Relaxed structures: PbTe

In PbTe, every Pb atom was replaced by Ge, Cd or Hg. Each began in the structure of PbTe, and the atoms and the lattice relaxed within its symmetry.

PbTe (P63/mmc), relaxed in LAK (VASP):
{"group": "P6_3/mmc", "cell": {"a": 4.665, "c": 8.071}, "sites": [["Pb", "2a", 0, 0, 0], ["Te", "2c", "1/3", "2/3", 0.25]]}

PbTe (P63/mmc), relaxed in MS0 (VASP):
{"group": "P6_3/mmc", "cell": {"a": 4.493, "c": 7.882}, "sites": [["Pb", "2a", 0, 0, 0], ["Te", "2c", "1/3", "2/3", 0.25]]}

GeTe (P63/mmc), unstable to distortion according to a learned potential, relaxed in MS0 (VASP):
{"group": "P6_3/mmc", "cell": {"a": 4.109, "c": 7.152}, "sites": [["Ge", "2a", 0, 0, 0], ["Te", "2c", "1/3", "2/3", 0.25]]}

CdTe (P63/mmc), unstable to distortion according to a learned potential, relaxed in MS0 (VASP):
{"group": "P6_3/mmc", "cell": {"a": 4.294, "c": 7.025}, "sites": [["Cd", "2a", 0, 0, 0], ["Te", "2c", "1/3", "2/3", 0.25]]}

HgTe (P63/mmc), unstable to distortion according to a learned potential, relaxed in r2SCAN (VASP):
{"group": "P6_3/mmc", "cell": {"a": 4.254, "c": 7.363}, "sites": [["Hg", "2a", 0, 0, 0], ["Te", "2c", "1/3", "2/3", 0.25]]}

HgTe (P63/mmc), unstable to distortion according to a learned potential, relaxed in LAK (VASP):
{"group": "P6_3/mmc", "cell": {"a": 4.395, "c": 7.559}, "sites": [["Hg", "2a", 0, 0, 0], ["Te", "2c", "1/3", "2/3", 0.25]]}

HgTe (P63/mmc), unstable to distortion according to a learned potential, relaxed in MS0 (VASP):
{"group": "P6_3/mmc", "cell": {"a": 4.176, "c": 7.282}, "sites": [["Hg", "2a", 0, 0, 0], ["Te", "2c", "1/3", "2/3", 0.25]]}

HgTe (P63/mmc), held on the lattice of PbTe, relaxed in r2SCAN (VASP) (doubtful):
{"group": "P6_3/mmc", "cell": {"a": 4.543, "c": 7.928}, "sites": [["Hg", "2a", 0, 0, 0], ["Te", "2c", "1/3", "2/3", 0.25]]}

HgTe (P63/mmc), held on the lattice of PbTe, relaxed in PBEsol (VASP):
{"group": "P6_3/mmc", "cell": {"a": 4.467, "c": 7.839}, "sites": [["Hg", "2a", 0, 0, 0], ["Te", "2c", "1/3", "2/3", 0.25]]}

HgTe (P63/mmc), held on the lattice of PbTe, relaxed in MS0 (VASP):
{"group": "P6_3/mmc", "cell": {"a": 4.493, "c": 7.88}, "sites": [["Hg", "2a", 0, 0, 0], ["Te", "2c", "1/3", "2/3", 0.25]]}
